Relaxed structures: Ge5Si7

One point defect at a time was put into Ge5Si7: Si vacancy (site 4 of 7); Ge-on-Si antisite (site 4 of 7). The perfect cell has 48 atoms. Its lattice was held, and the atoms relaxed.

A neutral Si vacancy (site 4 of 7) in Ge5Si7 (P3m1), 48-atom cell, spin-polarized, relaxed in PBE (GPAW):
{"group": "P3m1", "cell": {"a": 7.908, "c": 19.338}, "sites": [["Ge", "1a", 0, 0, 0.3178], ["Ge", "1a", 0, 0, 0.785], ["Ge", "1a", 0, 0, 0.914], ["Ge", "1b", "1/3", "2/3", 0.1274], ["Ge", "1c", "2/3", "1/3", 0.9636], ["Ge", "3d", 0.1663, 0.3327, 0.9601], ["Ge", "3d", 0.3283, 0.1641, 0.1305], ["Ge", "3d", 0.5004, 0.0009, 0.7858], ["Ge", "3d", 0.5008, 0.0017, 0.9154], ["Ge", "3d", 0.5012, 0.0024, 0.2927], ["Si", "1b", "1/3", "2/3", 0.253], ["Si", "1b", "1/3", "2/3", 0.6197], ["Si", "1b", "1/3", "2/3", 0.7436], ["Si", "1c", "2/3", "1/3", 0.0912], ["Si", "1c", "2/3", "1/3", 0.4581], ["Si", "1c", "2/3", "1/3", 0.5808], ["Si", "3d", 0.166, 0.3321, 0.5786], ["Si", "3d", 0.1664, 0.3327, 0.0859], ["Si", "3d", 0.17, 0.3399, 0.4552], ["Si", "3d", 0.3204, 0.1602, 0.2576], ["Si", "3d", 0.3329, 0.1664, 0.6195], ["Si", "3d", 0.3333, 0.1666, 0.7427], ["Si", "3d", 0.5007, 0.0014, 0.4177]]}

A neutral Ge-on-Si antisite (site 4 of 7) in Ge5Si7 (P3m1), 48-atom cell, relaxed in PBE (GPAW):
{"group": "P3m1", "cell": {"a": 7.908, "c": 19.338}, "sites": [["Ge", "1a", 0, 0, 0.2925], ["Ge", "1a", 0, 0, 0.4207], ["Ge", "1a", 0, 0, 0.7861], ["Ge", "1a", 0, 0, 0.9147], ["Ge", "1b", "1/3", "2/3", 0.1272], ["Ge", "1c", "2/3", "1/3", 0.9596], ["Ge", "3d", 0, 0.5, 0.9146], ["Ge", "3d", 0.0002, 0.5001, 0.2949], ["Ge", "3d", 0.1667, 0.3334, 0.9599], ["Ge", "3d", 0.334, 0.167, 0.1269], ["Ge", "3d", 0.5001, 0.0002, 0.7862], ["Si", "1b", "1/3", "2/3", 0.2528], ["Si", "1b", "1/3", "2/3", 0.6228], ["Si", "1b", "1/3", "2/3", 0.7448], ["Si", "1c", "2/3", "1/3", 0.0845], ["Si", "1c", "2/3", "1/3", 0.46], ["Si", "1c", "2/3", "1/3", 0.5827], ["Si", "3d", 0.0001, 0.5001, 0.4209], ["Si", "3d", 0.1667, 0.3333, 0.0851], ["Si", "3d", 0.1671, 0.3342, 0.5831], ["Si", "3d", 0.1691, 0.3381, 0.4606], ["Si", "3d", 0.3333, 0.1667, 0.7442], ["Si", "3d", 0.3333, 0.1667, 0.6218], ["Si", "3d", 0.3343, 0.1671, 0.2523]]}
